Relaxed structures: MgGeN2

Shear strain was applied to MgGeN2 between [1-100] and [0001]. The strain is the decrease of the right angle between them, in hundredths of a radian. Indices refer to the conventional cell of the ordered crystal (P3m1). Only the atoms relaxed in the strained cells.

MgGeN2 (P3m1), +2.25% shear strain between [1-100] and [0001], relaxed in PBEsol (VASP):
{"group": "Cm", "cell": {"a": 5.559, "b": 3.209, "c": 5.37, "beta": 91.29}, "sites": [["Ge", "2a", 0.4991, 0.5, 0.525], ["Mg", "2a", 0.3364, 0, 0.9863], ["N", "2a", 0.0008, 0, 0.8524], ["N", "2a", 0.3303, 0, 0.3863]]}

MgGeN2 (P3m1), +4.5% shear strain between [1-100] and [0001], relaxed in PBEsol (VASP):
{"group": "Cm", "cell": {"a": 5.56, "b": 3.209, "c": 5.371, "beta": 92.58}, "sites": [["Ge", "2a", 0.4981, 0.5, 0.5249], ["Mg", "2a", 0.3395, 0, 0.9865], ["N", "2a", 0.0016, 0, 0.8525], ["N", "2a", 0.3274, 0, 0.3861]]}

MgGeN2 (P3m1), +6.75% shear strain between [1-100] and [0001], relaxed in PBEsol (VASP):
{"group": "Cm", "cell": {"a": 5.561, "b": 3.209, "c": 5.372, "beta": 93.87}, "sites": [["Ge", "2a", 0.497, 0.5, 0.5249], ["Mg", "2a", 0.3427, 0, 0.9868], ["N", "2a", 0.0024, 0, 0.8525], ["N", "2a", 0.3246, 0, 0.3857]]}
